Ba3GeO4 (P4/mmm)

Ba3GeO4 was derived from Ba3SnS4 (P4/mmm) by replacing Sn by Ge, then replacing S by O.

The geometry is from HSE06 (VASP, 520 eV cutoff) under symmetry constraints. Values from r2SCAN (VASP) and the machine-learned potential MACE-MPA-0 follow a separate relaxation.

Computing times, on virtual CPUs of a shared Intel Xeon server
Method | k-points | One run
HSE06 (VASP) | 4×4×2 | 6.2 min on 12 CPUs
r2SCAN (VASP) | 7×7×3 | 3.5 min on 1 CPU
MACE-MPA-0 | n/a | under 1 s on 1 CPU
One run is the wall time to compute the 8-atom cell from scratch, at fixed geometry with those k-points, plus any analysis of its bands, orbitals and charges, which differs between methods. Semilocal runs correct the energies, forces and stresses of HSE06 (VASP) for a coarse k-mesh, and a single run's time leaves them out.

A machine-learned potential finds that this structure, once disturbed, distorts and gains at least 280 meV per atom. Optical values are for the mean permittivity over polarisations, from direct transitions, broadened by 0.1 eV or more, and lack excitons, local fields and phonons. They have a k-mesh of their own, which can leave them a few per cent off. For HSE06 they come from its own bands, often on a coarser mesh. The onset of absorption is not the band gap. In tests on known crystals, it was typically 23% too low in PBEsol and 8% too low in r2SCAN, but 9% too high with the hybrid HSE06. They have a k-mesh of their own (10×10×4), which can leave them a few per cent off. In tests on transparent crystals, the index at 589 nm was typically 11% too high in PBEsol and 6% too high in r2SCAN, and 3 or 4% off with the hybrid HSE06. The HSE06 k-mesh is coarse, which can put its gap about 0.1 eV off.

data_Ba3GeO4
_symmetry_space_group_name_H-M 'P4/mmm'
_symmetry_Int_Tables_number 123
_cell_length_a 3.828
_cell_length_b 3.828
_cell_length_c 10.665
_cell_angle_alpha 90
_cell_angle_beta 90
_cell_angle_gamma 90
loop_
_atom_site_label
_atom_site_fract_x
_atom_site_fract_y
_atom_site_fract_z
O1 0.5 0.5 0
O2 0.5 0.5 0.5
O3 0 0 0.2847
Ge1 0 0 0.5
Ba1 0 0 0
Ba2 0.5 0.5 0.2716

Ba has 6 O at 2.44 to 3.04 Å; Ge has 6 O at 2.30 to 2.71 Å.

At 0 K, MACE-MPA-0 finds it unstable, with imaginary vibration at the zone centre (down to 316i cm⁻¹).

Band gap (eV): HSE06 gives 1.65, r2SCAN gives 1.10
Formation energy (eV/atom): HSE06 gives −2.014, r2SCAN gives −2.187, MACE-MPA-0 gives −2.064
Volume per atom (Å³): HSE06 gives 19.54, r2SCAN gives 19.64, MACE-MPA-0 gives 20.04
Onset of strong absorption (10 per μm), in eV: HSE06 gives 3.32
Reflectance at 589 nm (%): HSE06 gives 14.1, r2SCAN gives 19.2
Refractive index at 589 nm: HSE06 gives 2.15, r2SCAN gives 2.55

In HSE06 the gap is direct; the valence edge is mainly O p and Ge s; the conduction edge is mainly Ge p.